Relaxed structures: CsRbHgF6

In CsRbHgF6, every Rb atom was replaced by Li, Na or K. Each began in the structure of CsRbHgF6, and the atoms and the lattice relaxed within its symmetry.

CsRbHgF6 (P3m1), relaxed in HSE06 (our DFT code):
{"group": "P3m1", "cell": {"a": 6.25, "c": 5.129}, "sites": [["Cs", "1a", 0, 0, 0.0005], ["F", "3d", 0.3442, 0.1721, 0.4885], ["F", "3d", 0.503, 0.006, 0.9175], ["Hg", "1c", "2/3", "1/3", 0.706], ["Rb", "1b", "1/3", "2/3", 0.4369]]}

CsRbHgF6 (P3m1), relaxed in LDA (SIESTA):
{"group": "P3m1", "cell": {"a": 6.005, "c": 4.642}, "sites": [["Cs", "1a", 0, 0, 0.9898], ["F", "3d", 0.0168, 0.5084, 0.9375], ["F", "3d", 0.3305, 0.1652, 0.4695], ["Hg", "1c", "2/3", "1/3", 0.7151], ["Rb", "1b", "1/3", "2/3", 0.4355]]}

CsLiHgF6 (P3m1), unstable to distortion according to a learned potential, relaxed in PBEsol (our DFT code) (doubtful: two programs disagree under PBEsol):
{"group": "P3m1", "cell": {"a": 5.907, "c": 5.812}, "sites": [["Cs", "1a", 0, 0, 0.0376], ["F", "3d", 0.0072, 0.5036, 0.8506], ["F", "3d", 0.3197, 0.1598, 0.4688], ["Hg", "1c", "2/3", "1/3", 0.6455], ["Li", "1b", "1/3", "2/3", 0.7201]]}

CsLiHgF6 (P3m1), unstable to distortion according to a learned potential, relaxed in HSE06 (our DFT code):
{"group": "P3m1", "cell": {"a": 5.936, "c": 6.091}, "sites": [["Cs", "1a", 0, 0, 0.0541], ["F", "3d", 0.0022, 0.5011, 0.8412], ["F", "3d", 0.3281, 0.1641, 0.4681], ["Hg", "1c", "2/3", "1/3", 0.643], ["Li", "1b", "1/3", "2/3", 0.7365]]}

CsNaHgF6 (P3m1), unstable to distortion according to a learned potential, relaxed in PBEsol (our DFT code) (doubtful: two programs disagree under PBEsol):
{"group": "P3m1", "cell": {"a": 5.966, "c": 5.574}, "sites": [["Cs", "1a", 0, 0, 0.0275], ["F", "3d", 0.0079, 0.504, 0.8733], ["F", "3d", 0.3247, 0.1623, 0.4802], ["Hg", "1c", "2/3", "1/3", 0.6727], ["Na", "1b", "1/3", "2/3", 0.6007]]}

CsNaHgF6 (P3m1), unstable to distortion according to a learned potential, relaxed in HSE06 (our DFT code):
{"group": "P3m1", "cell": {"a": 6.022, "c": 5.865}, "sites": [["Cs", "1a", 0, 0, 0.0467], ["F", "3d", 0.0002, 0.5001, 0.8618], ["F", "3d", 0.3327, 0.1663, 0.4808], ["Hg", "1c", "2/3", "1/3", 0.6673], ["Na", "1b", "1/3", "2/3", 0.6195]]}

CsKHgF6 (P3m1), relaxed in PBEsol (our DFT code) (doubtful: two programs disagree under PBEsol):
{"group": "P3m1", "cell": {"a": 6.093, "c": 5.001}, "sites": [["Cs", "1a", 0, 0, 0.9996], ["F", "3d", 0.0085, 0.5043, 0.9153], ["F", "3d", 0.3346, 0.1673, 0.4814], ["Hg", "1c", "2/3", "1/3", 0.7049], ["K", "1b", "1/3", "2/3", 0.4668]]}

CsKHgF6 (P3m1), relaxed in HSE06 (our DFT code):
{"group": "P3m1", "cell": {"a": 6.166, "c": 5.266}, "sites": [["Cs", "1a", 0, 0, 0.011], ["F", "3d", 0.3397, 0.1699, 0.4849], ["F", "3d", 0.5008, 0.0015, 0.9016], ["Hg", "1c", "2/3", "1/3", 0.6958], ["K", "1b", "1/3", "2/3", 0.4952]]}

CsKHgF6 (P3m1), relaxed in LDA (SIESTA):
{"group": "P3m1", "cell": {"a": 5.953, "c": 4.529}, "sites": [["Cs", "1a", 0, 0, 0.9889], ["F", "3d", 0.0284, 0.5142, 0.9374], ["F", "3d", 0.3312, 0.1656, 0.4651], ["Hg", "1c", "2/3", "1/3", 0.7237], ["K", "1b", "1/3", "2/3", 0.4413]]}

CsKHgF6 (P3m1), held on the lattice of CsRbHgF6, relaxed in r2SCAN (our DFT code) (doubtful: two programs disagree under PBEsol):
{"group": "P3m1", "cell": {"a": 6.185, "c": 4.972}, "sites": [["Cs", "1a", 0, 0, 0.9984], ["F", "3d", 0.0052, 0.5026, 0.9176], ["F", "3d", 0.3399, 0.17, 0.4809], ["Hg", "1c", "2/3", "1/3", 0.7074], ["K", "1b", "1/3", "2/3", 0.4599]]}

CsKHgF6 (P3m1), held on the lattice of CsRbHgF6, relaxed in PBEsol (our DFT code) (doubtful: two programs disagree under PBEsol):
{"group": "P3m1", "cell": {"a": 6.155, "c": 5.014}, "sites": [["Cs", "1a", 0, 0, 0.9993], ["F", "3d", 0.005, 0.5025, 0.9128], ["F", "3d", 0.3365, 0.1683, 0.4815], ["Hg", "1c", "2/3", "1/3", 0.7025], ["K", "1b", "1/3", "2/3", 0.4767]]}

CsKHgF6 (P3m1), held on the lattice of CsRbHgF6, relaxed in HSE06 (our DFT code):
{"group": "P3m1", "cell": {"a": 6.251, "c": 5.136}, "sites": [["Cs", "1a", 0, 0, 0.0048], ["F", "3d", 0.3429, 0.1715, 0.4833], ["F", "3d", 0.5019, 0.0038, 0.906], ["Hg", "1c", "2/3", "1/3", 0.698], ["K", "1b", "1/3", "2/3", 0.4909]]}

CsKHgF6 (P3m1), held on the lattice of CsRbHgF6, relaxed in LDA (SIESTA):
{"group": "P3m1", "cell": {"a": 6.004, "c": 4.644}, "sites": [["Cs", "1a", 0, 0, 0.9913], ["F", "3d", 0.0232, 0.5116, 0.9322], ["F", "3d", 0.3315, 0.1657, 0.4698], ["Hg", "1c", "2/3", "1/3", 0.7182], ["K", "1b", "1/3", "2/3", 0.4459]]}
